Crystal record: Ba2Ni7F18 (P-1)

The starting structure is Materials Project mp-560626.

Method
VASP relaxed the atoms and the lattice in PBE+U, with PBE PAW potentials (F, Ni_pv, Ba_sv_GW), a 520 eV cutoff, Gaussian smearing of 0.05 eV, U = 6.2 eV on Ni d and 4×4×3 k-points along the computed cell's own vectors. r2SCAN was run once at that geometry, with no U, from the same starting spins. The spins are collinear and spin–orbit coupling is left out, so no moment has an orbital part. An atom's moment is the part within a sphere round it, so the atoms' moments needn't add up to the cell's. In a test, such moments on V to Ni lay typically 0.2 to 0.4 μB from measured ordered moments. In a test, a search of spin orders like the one below ended with antiparallel spins for three in four known antiferromagnets, and with parallel ones for seven in eight ferromagnets.

Computing times, on virtual CPUs of a shared server
Method | k-points | Work | Runs | Total CPU time
PBE+U (VASP) | 4×4×3 | 1 cell of 27 atoms, relaxed | 6 | 13 h
r2SCAN (VASP) | 4×4×3 | 1 cell of 27 atoms, fixed geometry | 1 | 3.9 h
A total includes any relaxation, mostly from another method's geometry, and further runs for band edges, spin states, other properties or references, whose cells and meshes can differ.

The PBE+U formation energy is against the pure elements, each relaxed by the same method but with no U on Ni. It includes the fitted corrections of Wang et al. (2021) that the Materials Project uses: −0.462 eV for each F and −2.541 eV for each Ni. In a test on known compounds, such values lay typically 0.05 eV per atom from measured enthalpies, and over 0.18 in one case of ten. It doesn't show whether the crystal is stable against other compounds.

Results
Property | Method and value
Net spin moment of the 27-atom cell | PBE+U gives 2.00 μB, r2SCAN gives 2.00 μB
Formation energy | PBE+U gives −2.770 eV/atom
Volume | PBE+U gives 12.74 Å³ per atom

In PBE+U the state given has antiparallel spins that don't cancel, and a gap at the computed k-points. Its spins started with sizes of 3 μB on Ni. The crystal was first relaxed from a start with parallel spins, and two other patterns of signs were then tried at that geometry. The lower lay 7 meV per atom of Ni below the first state, so it was relaxed in its turn and is the one given. The first had parallel spins, with a net moment of 14.00 μB for this cell. So small a difference leaves the true order open. The relaxation kept the symmetry of the atoms and their starting spins. Any distortions of under 0.02 Å were then averaged out.

Structure
The crystal is triclinic (P-1). Its 27-atom cell in extended XYZ format, in Å:
27
Lattice="6.9958 -0.0018 -0.0006 -3.1765 6.5784 -0.0036 -0.4089 -0.8501 7.4776" pbc="T T T"
F 0.205 2.545 7.281
F 3.205 3.181 0.193
F 2.939 -0.188 6.109
F 0.471 5.914 1.365
F 4.737 1.977 5.366
F -1.326 3.75 2.107
F 1.453 1.042 0.89
F 1.957 4.685 6.583
F -0.042 0.197 5.673
F 1.456 3.399 2.407
F 1.955 2.327 5.066
F -2.071 4.268 6.934
F 5.482 1.458 0.539
F 1.638 6.04 4.166
F 1.772 -0.313 3.307
F 3.942 4.244 4.29
F -0.532 1.482 3.183
F 3.453 5.529 1.801
Ni 1.51 1.079 6.589
Ni 1.901 4.647 0.884
Ni -0.031 2.362 1.464
Ni 3.441 3.365 6.009
Ni 4.931 0.116 6.111
Ni -1.521 5.611 1.362
Ni -0.204 -0.425 3.739
Ba 3.683 1.701 2.734
Ba -0.273 4.026 4.739

Spin moments in μB, in the same order of atoms:
PBE+U: 0.06 0.06 0.00 0.00 0.00 0.00 0.02 0.02 −0.02 0.05 0.05 0.00 0.00 −0.05 −0.05 0.00 0.00 −0.02 1.84 1.84 1.83 1.83 −1.84 −1.84 −1.84 0.00 0.00
r2SCAN: 0.09 0.09 0.00 0.00 0.00 0.00 0.03 0.03 −0.03 0.07 0.07 0.00 0.00 −0.07 −0.07 0.00 0.00 −0.03 1.75 1.75 1.74 1.74 −1.75 −1.75 −1.75 0.00 0.00